Relaxed structures: In4AlAs4Sb

In In4AlAs4Sb, every As atom was replaced by N or P. Each began in the structure of In4AlAs4Sb, and the atoms and the lattice relaxed within its symmetry.

In4AlAs4Sb (Imm2), relaxed in GAM (VASP):
{"group": "Imm2", "cell": {"a": 4.432, "b": 4.434, "c": 31.365}, "sites": [["Al", "2b", 0, 0.5, 0.6529], ["As", "2a", 0, 0, 0.1948], ["As", "2a", 0, 0, 0.3958], ["As", "2a", 0, 0, 0.6108], ["As", "2a", 0, 0, 0.7955], ["In", "2b", 0, 0.5, 0.0601], ["In", "2b", 0, 0.5, 0.2454], ["In", "2b", 0, 0.5, 0.446], ["In", "2b", 0, 0.5, 0.8455], ["Sb", "2a", 0, 0, 0.0031]]}

In4AlAs4Sb (Imm2), relaxed in r2SCAN (VASP):
{"group": "Imm2", "cell": {"a": 4.322, "b": 4.322, "c": 30.496}, "sites": [["Al", "2b", 0, 0.5, 0.847], ["As", "2a", 0, 0, 0.2045], ["As", "2a", 0, 0, 0.3891], ["As", "2a", 0, 0, 0.6044], ["As", "2a", 0, 0, 0.805], ["In", "2b", 0, 0.5, 0.0542], ["In", "2b", 0, 0.5, 0.2545], ["In", "2b", 0, 0.5, 0.4398], ["In", "2b", 0, 0.5, 0.6545], ["Sb", "2a", 0, 0, 0.997]]}

In4AlN4Sb (Imm2), unstable to distortion according to a learned potential, relaxed in GAM (VASP):
{"group": "Imm2", "cell": {"a": 3.444, "b": 3.449, "c": 33.242}, "sites": [["Al", "2b", 0, 0.5, 0.6714], ["In", "2b", 0, 0.5, 0.1021], ["In", "2b", 0, 0.5, 0.2408], ["In", "2b", 0, 0.5, 0.4033], ["In", "2b", 0, 0.5, 0.821], ["N", "2a", 0, 0, 0.1991], ["N", "2a", 0, 0, 0.3606], ["N", "2a", 0, 0, 0.6424], ["N", "2a", 0, 0, 0.7802], ["Sb", "2a", 0, 0, 0.0291]]}

In4AlP4Sb (Imm2), relaxed in PBEsol (VASP):
{"group": "Imm2", "cell": {"a": 4.19, "b": 4.19, "c": 29.502}, "sites": [["Al", "2b", 0, 0.5, 0.8456], ["In", "2b", 0, 0.5, 0.0571], ["In", "2b", 0, 0.5, 0.2547], ["In", "2b", 0, 0.5, 0.4366], ["In", "2b", 0, 0.5, 0.656], ["P", "2a", 0, 0, 0.2054], ["P", "2a", 0, 0, 0.3867], ["P", "2a", 0, 0, 0.6066], ["P", "2a", 0, 0, 0.8045], ["Sb", "2a", 0, 0, 0.9968]]}

In4AlP4Sb (Imm2), held on the lattice of In4AlAs4Sb, relaxed in PBEsol (VASP):
{"group": "Imm2", "cell": {"a": 4.313, "b": 4.315, "c": 30.349}, "sites": [["Al", "2b", 0, 0.5, 0.6545], ["In", "2b", 0, 0.5, 0.063], ["In", "2b", 0, 0.5, 0.2455], ["In", "2b", 0, 0.5, 0.4429], ["In", "2b", 0, 0.5, 0.844], ["P", "2a", 0, 0, 0.1959], ["P", "2a", 0, 0, 0.3934], ["P", "2a", 0, 0, 0.6129], ["P", "2a", 0, 0, 0.7948], ["Sb", "2a", 0, 0, 0.003]]}

In4AlP4Sb (Imm2), held on the lattice of In4AlAs4Sb, relaxed in GAM (VASP):
{"group": "Imm2", "cell": {"a": 4.432, "b": 4.434, "c": 31.361}, "sites": [["Al", "2b", 0, 0.5, 0.6553], ["In", "2b", 0, 0.5, 0.0643], ["In", "2b", 0, 0.5, 0.2453], ["In", "2b", 0, 0.5, 0.4418], ["In", "2b", 0, 0.5, 0.8431], ["P", "2a", 0, 0, 0.1959], ["P", "2a", 0, 0, 0.3924], ["P", "2a", 0, 0, 0.6144], ["P", "2a", 0, 0, 0.7942], ["Sb", "2a", 0, 0, 0.0032]]}
